Magnetic moments of ErFeAl (Amm2)

The starting structure is Materials Project mp-1225649.

VASP relaxed the atoms and the lattice in PBE, with PBE PAW potentials (Al, Fe_pv, Er_3), a 520 eV cutoff, Gaussian smearing of 0.1 eV and 3×6×6 k-points along the computed cell's own vectors. The spins are collinear and spin–orbit coupling is left out, so no moment has an orbital part. An atom's moment is the part within a sphere round it, so the atoms' moments needn't add up to the cell's. In a test, such moments on V to Ni lay typically 0.2 to 0.4 μB from measured ordered moments. In a test, a search of spin orders like the one below ended with antiparallel spins for three in four known antiferromagnets, and with parallel ones for seven in eight ferromagnets.

Computing times, on virtual CPUs of a shared Intel Xeon server
Method | k-points | Work | Runs | Total CPU time
PBE (VASP) | 3×6×6 | 1 cell of 12 atoms, relaxed | 6 | 11 h
A total includes any relaxation, mostly from another method's geometry, and further runs for band edges, spin states, other properties or references, whose cells and meshes can differ.

The 4f electrons of Er are frozen in the core, as in Er³⁺, so no computed moment includes theirs. By Hund's rules the free ion has 9 μB, from spin and orbit together, and a crystal's field can lower that. The PBE formation energy is against the pure elements, each relaxed by the same method, and has no fitted corrections. In a test on known compounds, such values lay typically 0.05 eV per atom from measured enthalpies, and over 0.18 in one case of ten. It doesn't show whether the crystal is stable against other compounds.

Property | Method and value
Net spin moment of the 12-atom cell, without the 4f electrons of Er | PBE gives 6.25 μB
Formation energy | PBE gives −0.319 eV/atom
Volume | PBE gives 17.66 Å³ per atom

In PBE the state given has antiparallel spins that don't cancel, and no gap or one of under 0.1 eV. Its spins started with sizes of 3 μB on Fe. The crystal was first relaxed from a start with parallel spins, and two other patterns of signs were then tried at that geometry. The first state is the one given. The nearest other had antiparallel spins that cancel, and lay 8 meV per atom of Fe above it. So small a difference leaves the true order open. The relaxation kept the symmetry of the atoms and their starting spins. Any distortions of under 0.02 Å were then averaged out.

The crystal is orthorhombic (Amm2). Its 12-atom cell in fractional coordinates:
a, b, c = 8.642, 5.302, 5.302 Å; α, β, γ = 60.71°, 90°, 90°
Al 0.7668 0.0049 0.0049
Al 0.2332 0.0049 0.0049
Al 0.5 0.6597 0.1653
Al 0.5 0.1653 0.6597
Fe 0.5 0.166 0.166
Fe 0 0.3593 0.8189
Fe 0 0.8189 0.3593
Fe 0 0.826 0.826
Er 0.6959 0.6664 0.6664
Er 0.8242 0.331 0.331
Er 0.1758 0.331 0.331
Er 0.3041 0.6664 0.6664

Spin moments in μB, without the 4f electrons of Er, in the same order of atoms:
PBE: −0.03 −0.03 −0.01 −0.01 2.02 1.83 1.83 1.96 −0.20 −0.35 −0.35 −0.20